CaSr4 (R-3m)

This crystal was built from BaSr4 (R-3m) by replacing Ba by Ca.

VASP relaxed the cell in r2SCAN, with PBE PAW potentials (Ca_sv, Sr_sv), a 520 eV cutoff, Gaussian smearing of 0.1 eV. A copy was also relaxed with PBEsol (VASP) and the machine-learned potential PET-OMAD-S.

Computing times, on virtual CPUs of a shared Intel Xeon server
Method | k-points | One run
r2SCAN (VASP) | 9×9×9 | 3.2 min on 6 CPUs
PBEsol (VASP) | 9×9×9 | 97 s on 6 CPUs
HSE06 (VASP) | 5×5×5 | 14 min on 16 CPUs
PET-OMAD-S | n/a | under 1 s on 1 CPU
One run is the wall time to compute the 5-atom cell from scratch, at fixed geometry with those k-points, plus any analysis of its bands, orbitals and charges, which differs between methods.

The crystal is trigonal (R-3m). Its primitive cell in extended XYZ format, in Å:
5
Lattice="-4.2498 0 0 -2.1249 -3.6804 0 2.1249 1.2268 17.2594" pbc="T T T"
Sr -2.125 -1.227 13.948
Sr 0 0 10.4
Sr -4.25 -2.454 6.859
Sr -2.125 -1.227 3.312
Ca 0 0 0

Formation energy (eV/atom): r2SCAN gives 0.017, PBEsol gives 0.014, PET-OMAD-S gives 0.013
Volume per atom (Å³): r2SCAN gives 53.99, PBEsol gives 49.57, PET-OMAD-S gives 49.43
Bulk modulus (GPa): PET-OMAD-S gives 13

It has no band gap in r2SCAN.

At 0 K, PET-OMAD-S finds no imaginary vibration in a supercell of 80 atoms.